Relaxed structures: Sc3AlN4

In Sc3AlN4, every Sc atom was replaced by Ga or Y. Each began in the structure of Sc3AlN4, and the atoms and the lattice relaxed within its symmetry.

Y3AlN4 (R-3m), relaxed in PBEsol:
{"group": "R-3m", "cell": {"a": 3.325, "c": 32.109}, "sites": [["Al", "3a", 0, 0, 0], ["N", "6c", 0, 0, 0.1223], ["N", "6c", 0, 0, 0.3677], ["Y", "3b", 0, 0, 0.5], ["Y", "6c", 0, 0, 0.2556]]}

Y3AlN4 (R-3m), held on the lattice of Sc3AlN4, relaxed in PBEsol:
{"group": "R-3m", "cell": {"a": 3.097, "c": 30.165}, "sites": [["Al", "3a", 0, 0, 0], ["N", "6c", 0, 0, 0.1219], ["N", "6c", 0, 0, 0.3661], ["Y", "3b", 0, 0, 0.5], ["Y", "6c", 0, 0, 0.2564]]}
